Zr4PtZn (C2/m)

The starting structure is that of Zr2Au (I4/mmm), with Au replaced by equal parts of Pt and Zn in one ordered arrangement.

Structure relaxed by PBEsol in the program VASP. Relaxed separately: the machine-learned potential PET-OMat-S.

Computing times, on virtual CPUs of a shared server
Method | k-points | One run
PBEsol (VASP) | 11×11×6 | 5.6 min on 2 CPUs
PET-OMat-S | n/a | under 1 s on 1 CPU
One run is the wall time to compute the 6-atom cell from scratch, at fixed geometry with those k-points, plus any analysis of its bands, orbitals and charges, which differs between methods.

The density of states is a broadened average over interpolated bands, and can be 20% or more from the value at the Fermi level itself. The k-mesh alone can make changes of about 3% in the density of states, so its trend here is hardly resolved.

data_Zr4PtZn
_symmetry_space_group_name_H-M 'C2/m'
_symmetry_Int_Tables_number 12
_cell_length_a 11.318
_cell_length_b 3.313
_cell_length_c 6.525
_cell_angle_alpha 90
_cell_angle_beta 106.38
_cell_angle_gamma 90
loop_
_atom_site_label
_atom_site_fract_x
_atom_site_fract_y
_atom_site_fract_z
Zn1 0 0 0
Zr1 0.6549 0 0.3293
Zr2 0.3429 0 0.171
Pt1 0 0 0.5

Formation energy (eV/atom): PBEsol gives −0.458, PET-OMat-S gives −0.451
Volume per atom (Å³): PBEsol gives 19.56, PET-OMat-S gives 20.29
Bulk modulus (GPa): PET-OMat-S gives 111
Density of states at E_F (states/eV per atom): PBEsol gives 0.70

It has no band gap in PBEsol, and the states at the Fermi level are mainly Zr d.

At 0 K, PET-OMat-S finds no imaginary vibration in a supercell of 12 atoms.